Relaxed structures: Ga3AlO6

In Ga3AlO6, every Ga atom was replaced by Sc, Y or In. Each began in the structure of Ga3AlO6, and the atoms and the lattice relaxed within its symmetry.

In3AlO6 (Cm), held on the lattice of Ga3AlO6, relaxed in PBE (VASP):
{"group": "Cm", "cell": {"a": 12.31, "b": 3.04, "c": 5.839, "beta": 103.99}, "sites": [["Al", "2a", 0.3332, 0, 0.6862], ["In", "2a", 0.067, 0, 0.7243], ["In", "2a", 0.1677, 0.5, 0.2756], ["In", "2a", 0.4087, 0.5, 0.1766], ["O", "2a", 0.0093, 0.5, 0.3561], ["O", "2a", 0.1853, 0, 0.5403], ["O", "2a", 0.1853, 0, 0.0543], ["O", "2a", 0.3111, 0.5, 0.8577], ["O", "2a", 0.3494, 0.5, 0.4792], ["O", "2a", 0.4831, 0, 0.8497]]}
